Relaxed structures: Ba2CdReO6

In Ba2CdReO6, one Ba atom in 8 was replaced by K, Sr or Lu. All runs used one cell of 40 atoms, in which the atoms and the lattice relaxed.

Ba2CdReO6 (Fm-3m), spin-polarized, relaxed in r2SCAN:
{"group": "Fm-3m", "cell": {"a": 8.339}, "sites": [["Ba", "8c", 0.25, 0.25, 0.25], ["Cd", "4a", 0, 0, 0], ["O", "24e", 0, 0, 0.2704], ["Re", "4b", 0, 0, 0.5]]}

Ba2CdReO6 (Fm-3m), spin-polarized, relaxed in PBEsol:
{"group": "Fm-3m", "cell": {"a": 8.29}, "sites": [["Ba", "8c", 0.25, 0.25, 0.25], ["Cd", "4a", 0, 0, 0], ["O", "24e", 0, 0, 0.2695], ["Re", "4b", 0, 0, 0.5]]}

K substituting for Ba in Ba2CdReO6 (Fm-3m), 1 in 8, spin-polarized, relaxed in r2SCAN:
{"group": "P-43m", "cell": {"a": 8.326}, "sites": [["Ba", "1b", 0.5, 0.5, 0.5], ["Ba", "3c", 0, 0.5, 0.5], ["Ba", "3d", 0, 0, 0.5], ["Cd", "4e", 0.2471, 0.2471, 0.7529], ["K", "1a", 0, 0, 0], ["O", "12i", 0.0229, 0.2547, 0.2547], ["O", "12i", 0.251, 0.251, 0.4804], ["Re", "4e", 0.2504, 0.2504, 0.2504]]}

K substituting for Ba in Ba2CdReO6 (Fm-3m), 1 in 8, spin-polarized, relaxed in PBEsol:
{"group": "P-43m", "cell": {"a": 8.281}, "sites": [["Ba", "1b", 0.5, 0.5, 0.5], ["Ba", "3c", 0, 0.5, 0.5], ["Ba", "3d", 0, 0, 0.5], ["Cd", "4e", 0.2467, 0.2467, 0.7533], ["K", "1a", 0, 0, 0], ["O", "12i", 0.0224, 0.2551, 0.2551], ["O", "12i", 0.2518, 0.2518, 0.4815], ["Re", "4e", 0.251, 0.251, 0.251]]}

K substituting for Ba in Ba2CdReO6 (Fm-3m), 1 in 8, spin-polarized, relaxed in HSE03:
{"group": "P-43m", "cell": {"a": 8.321}, "sites": [["Ba", "1b", 0.5, 0.5, 0.5], ["Ba", "3c", 0, 0.5, 0.5], ["Ba", "3d", 0, 0, 0.5], ["Cd", "4e", 0.2469, 0.2469, 0.7531], ["K", "1a", 0, 0, 0], ["O", "12i", 0.0242, 0.2558, 0.2558], ["O", "12i", 0.2501, 0.2501, 0.4798], ["Re", "4e", 0.2506, 0.2506, 0.2506]]}

Sr substituting for Ba in Ba2CdReO6 (Fm-3m), 1 in 8, spin-polarized, relaxed in r2SCAN:
{"group": "P-43m", "cell": {"a": 8.322}, "sites": [["Ba", "1b", 0.5, 0.5, 0.5], ["Ba", "3c", 0, 0.5, 0.5], ["Ba", "3d", 0, 0, 0.5], ["Cd", "4e", 0.2506, 0.2506, 0.7494], ["O", "12i", 0.0189, 0.2473, 0.2473], ["O", "12i", 0.2488, 0.2488, 0.4787], ["Re", "4e", 0.2482, 0.2482, 0.2482], ["Sr", "1a", 0, 0, 0]]}

Sr substituting for Ba in Ba2CdReO6 (Fm-3m), 1 in 8, spin-polarized, relaxed in PBEsol:
{"group": "P-43m", "cell": {"a": 8.276}, "sites": [["Ba", "1b", 0.5, 0.5, 0.5], ["Ba", "3c", 0, 0.5, 0.5], ["Ba", "3d", 0, 0, 0.5], ["Cd", "4e", 0.2507, 0.2507, 0.7493], ["O", "12i", 0.0182, 0.2475, 0.2475], ["O", "12i", 0.2489, 0.2489, 0.4795], ["Re", "4e", 0.2483, 0.2483, 0.2483], ["Sr", "1a", 0, 0, 0]]}

Sr substituting for Ba in Ba2CdReO6 (Fm-3m), 1 in 8, spin-polarized, relaxed in HSE03:
{"group": "P-43m", "cell": {"a": 8.319}, "sites": [["Ba", "1b", 0.5, 0.5, 0.5], ["Ba", "3c", 0, 0.5, 0.5], ["Ba", "3d", 0, 0, 0.5], ["Cd", "4e", 0.2502, 0.2502, 0.7498], ["O", "12i", 0.0201, 0.2495, 0.2495], ["O", "12i", 0.247, 0.247, 0.4783], ["Re", "4e", 0.2486, 0.2486, 0.2486], ["Sr", "1a", 0, 0, 0]]}

Lu substituting for Ba in Ba2CdReO6 (Fm-3m), 1 in 8, spin-polarized, relaxed in r2SCAN:
{"group": "P-43m", "cell": {"a": 8.291}, "sites": [["Ba", "1b", 0.5, 0.5, 0.5], ["Ba", "3c", 0, 0.5, 0.5], ["Ba", "3d", 0, 0, 0.5], ["Cd", "4e", 0.2539, 0.2539, 0.7461], ["Lu", "1a", 0, 0, 0], ["O", "12i", 0.0132, 0.2356, 0.2356], ["O", "12i", 0.2448, 0.2448, 0.4763], ["Re", "4e", 0.2432, 0.2432, 0.2432]]}

Lu substituting for Ba in Ba2CdReO6 (Fm-3m), 1 in 8, spin-polarized, relaxed in PBEsol:
{"group": "P-43m", "cell": {"a": 8.246}, "sites": [["Ba", "1b", 0.5, 0.5, 0.5], ["Ba", "3c", 0, 0.5, 0.5], ["Ba", "3d", 0, 0, 0.5], ["Cd", "4e", 0.2544, 0.2544, 0.7456], ["Lu", "1a", 0, 0, 0], ["O", "12i", 0.0124, 0.2356, 0.2356], ["O", "12i", 0.2445, 0.2445, 0.4769], ["Re", "4e", 0.2431, 0.2431, 0.2431]]}
